Relaxed structures: SnGeSi2O8

In SnGeSi2O8, every Ge atom was replaced by Hf or Pb. Each began in the structure of SnGeSi2O8, and the atoms and the lattice relaxed within its symmetry.

SnGeSi2O8 (Cmm2), relaxed in r2SCAN (our DFT code):
{"group": "Cmm2", "cell": {"a": 6.121, "b": 6.263, "c": 5.744}, "sites": [["Ge", "2a", 0, 0, 0.9892], ["O", "4d", 0.1947, 0.5, 0.9722], ["O", "4d", 0.2039, 0.5, 0.5271], ["O", "4e", 0, 0.1778, 0.262], ["O", "4e", 0, 0.1981, 0.7389], ["Si", "2a", 0, 0, 0.5113], ["Si", "2b", 0, 0.5, 0.7454], ["Sn", "2b", 0, 0.5, 0.2536]]}

SnGeSi2O8 (Cmm2), relaxed in HSE06 (our DFT code):
{"group": "Cmm2", "cell": {"a": 6.117, "b": 6.256, "c": 5.724}, "sites": [["Ge", "2a", 0, 0, 0.9891], ["O", "4d", 0.1945, 0.5, 0.9724], ["O", "4d", 0.2036, 0.5, 0.527], ["O", "4e", 0, 0.1777, 0.2619], ["O", "4e", 0, 0.1977, 0.739], ["Si", "2a", 0, 0, 0.5111], ["Si", "2b", 0, 0.5, 0.7455], ["Sn", "2b", 0, 0.5, 0.2537]]}

SnGeSi2O8 (Cmm2), relaxed in LDA (SIESTA):
{"group": "Cmm2", "cell": {"a": 6.087, "b": 6.229, "c": 5.794}, "sites": [["Ge", "2a", 0, 0, 0.9885], ["O", "4d", 0.1941, 0.5, 0.9708], ["O", "4d", 0.2049, 0.5, 0.5286], ["O", "4e", 0, 0.1771, 0.2638], ["O", "4e", 0, 0.1997, 0.7373], ["Si", "2a", 0, 0, 0.5123], ["Si", "2b", 0, 0.5, 0.7444], ["Sn", "2b", 0, 0.5, 0.254]]}

SnHfSi2O8 (Cmm2), relaxed in HSE06 (our DFT code):
{"group": "Cmm2", "cell": {"a": 6.299, "b": 6.369, "c": 5.929}, "sites": [["Hf", "2a", 0, 0, 0.0102], ["O", "4d", 0.1816, 0, 0.7171], ["O", "4d", 0.2037, 0, 0.2769], ["O", "4e", 0, 0.2968, 0.474], ["O", "4e", 0, 0.3199, 0.0313], ["Si", "2a", 0, 0, 0.4887], ["Si", "2b", 0, 0.5, 0.2627], ["Sn", "2b", 0, 0.5, 0.7396]]}

SnPbSi2O8 (Cmm2), relaxed in HSE06 (our DFT code):
{"group": "Cmm2", "cell": {"a": 6.329, "b": 6.41, "c": 5.992}, "sites": [["O", "4d", 0.1834, 0, 0.7122], ["O", "4d", 0.2057, 0, 0.2851], ["O", "4e", 0, 0.2979, 0.4736], ["O", "4e", 0, 0.3255, 0.0289], ["Pb", "2a", 0, 0, 0.0092], ["Si", "2a", 0, 0, 0.4885], ["Si", "2b", 0, 0.5, 0.2653], ["Sn", "2b", 0, 0.5, 0.7375]]}

SnPbSi2O8 (Cmm2), relaxed in LDA (SIESTA):
{"group": "Cmm2", "cell": {"a": 6.3, "b": 6.385, "c": 6.08}, "sites": [["O", "4d", 0.1829, 0, 0.7093], ["O", "4d", 0.2083, 0, 0.2877], ["O", "4e", 0, 0.2954, 0.472], ["O", "4e", 0, 0.3273, 0.0307], ["Pb", "2a", 0, 0, 0.0092], ["Si", "2a", 0, 0, 0.4866], ["Si", "2b", 0, 0.5, 0.2677], ["Sn", "2b", 0, 0.5, 0.7372]]}

SnHfSi2O8 (Cmm2), held on the lattice of SnGeSi2O8, relaxed in r2SCAN (our DFT code):
{"group": "Cmm2", "cell": {"a": 6.121, "b": 6.263, "c": 5.744}, "sites": [["Hf", "2a", 0, 0, 0.9925], ["O", "4d", 0.1811, 0.5, 0.9663], ["O", "4d", 0.2075, 0.5, 0.5255], ["O", "4e", 0, 0.1841, 0.2836], ["O", "4e", 0, 0.2081, 0.725], ["Si", "2a", 0, 0, 0.5128], ["Si", "2b", 0, 0.5, 0.7363], ["Sn", "2b", 0, 0.5, 0.2575]]}

SnHfSi2O8 (Cmm2), held on the lattice of SnGeSi2O8, relaxed in PBEsol (our DFT code):
{"group": "Cmm2", "cell": {"a": 6.139, "b": 6.275, "c": 5.765}, "sites": [["Hf", "2a", 0, 0, 0.9925], ["O", "4d", 0.1815, 0.5, 0.9658], ["O", "4d", 0.2075, 0.5, 0.5256], ["O", "4e", 0, 0.1835, 0.2833], ["O", "4e", 0, 0.2078, 0.7258], ["Si", "2a", 0, 0, 0.5133], ["Si", "2b", 0, 0.5, 0.7361], ["Sn", "2b", 0, 0.5, 0.2571]]}

SnHfSi2O8 (Cmm2), held on the lattice of SnGeSi2O8, relaxed in HSE06 (our DFT code):
{"group": "Cmm2", "cell": {"a": 6.117, "b": 6.256, "c": 5.724}, "sites": [["Hf", "2a", 0, 0, 0.9921], ["O", "4d", 0.1808, 0.5, 0.9669], ["O", "4d", 0.2074, 0.5, 0.5255], ["O", "4e", 0, 0.1842, 0.2836], ["O", "4e", 0, 0.208, 0.7244], ["Si", "2a", 0, 0, 0.5124], ["Si", "2b", 0, 0.5, 0.7364], ["Sn", "2b", 0, 0.5, 0.2582]]}
